Crystal record: Ti3Fe5 (Im-3m)

Ti3Fe5 was derived from Fe (Im-3m) by replacing 37.5% of the Fe by Ti in an ordered pattern.

Method
Structure relaxed by PBEsol in the program Quantum ESPRESSO. Relaxed separately: the machine-learned potential PET-OMat-S.

Computing times, on virtual CPUs of a shared server
Method | k-points | One run
PBEsol (Quantum ESPRESSO) | 10×10×10 | 2 min on 8 CPUs
PET-OMat-S | n/a | under 1 s on 1 CPU
One run is the wall time to compute the 8-atom cell from scratch, at fixed geometry with those k-points, plus any analysis of its bands, orbitals and charges, which differs between methods.

The density of states is a broadened average over interpolated bands, and can be 20% or more from the value at the Fermi level itself. Bulk Ti3Fe5 was computed with parallel spins. At its relaxed geometry under PBEsol, one antiparallel start ends about 30 meV per magnetic atom higher, and no other order was tried.

Properties
Property | Method and value
Formation energy (eV/atom) | PBEsol gives −0.307, PET-OMat-S gives −0.283
Bulk modulus (GPa) | PET-OMat-S gives 165
Density of states within 0.4 eV of E_F (states/eV per atom) | PBEsol gives 0.68
Shear modulus (GPa) | PET-OMat-S gives 88

Stability
At 0 K, PET-OMat-S finds no imaginary vibration in a supercell of 64 atoms.

Structure
The crystal is cubic (Im-3m). Its primitive cell in extended XYZ format, in Å:
8
Lattice="-2.8809 2.8809 2.8809 2.8809 -2.8809 2.8809 2.8809 2.8809 -2.8809" pbc="T T T"
Ti 0 0 0
Ti 2.881 0 0
Ti 0 2.881 0
Fe 1.44 1.44 -1.44
Fe 1.44 -1.44 1.44
Fe -1.44 1.44 1.44
Fe 0 0 2.881
Fe 1.44 1.44 1.44